Relaxed structures: TiPdAu

In TiPdAu, every Pd atom was replaced by Li, Zn or Pt. Each began in the structure of TiPdAu, and the atoms and the lattice relaxed within its symmetry.

TiLiAu (I4mm), spin-polarized, not the ground state, unstable to distortion according to a learned potential, relaxed in r2SCAN (VASP):
{"group": "I4mm", "cell": {"a": 3.287, "c": 8.735}, "sites": [["Au", "2a", 0, 0, 0.3204], ["Li", "2a", 0, 0, 0.672], ["Ti", "2a", 0, 0, 0.9921]]}

TiZnAu (I4mm), spin-polarized, relaxed in r2SCAN (VASP):
{"group": "I4mm", "cell": {"a": 2.97, "c": 10.925}, "sites": [["Au", "2a", 0, 0, 0.324], ["Ti", "2a", 0, 0, 0.997], ["Zn", "2a", 0, 0, 0.6635]]}

TiLiAu (I4mm), held on the lattice of TiPdAu, spin-polarized, relaxed in PBEsol (GPAW):
{"group": "I4mm", "cell": {"a": 3.335, "c": 8.475}, "sites": [["Au", "2a", 0, 0, 0.3235], ["Li", "2a", 0, 0, 0.6687], ["Ti", "2a", 0, 0, 0.9923]]}

TiLiAu (I4mm), held on the lattice of TiPdAu, spin-polarized, relaxed in r2SCAN (VASP):
{"group": "I4mm", "cell": {"a": 3.357, "c": 8.523}, "sites": [["Au", "2a", 0, 0, 0.3222], ["Li", "2a", 0, 0, 0.6703], ["Ti", "2a", 0, 0, 0.992]]}
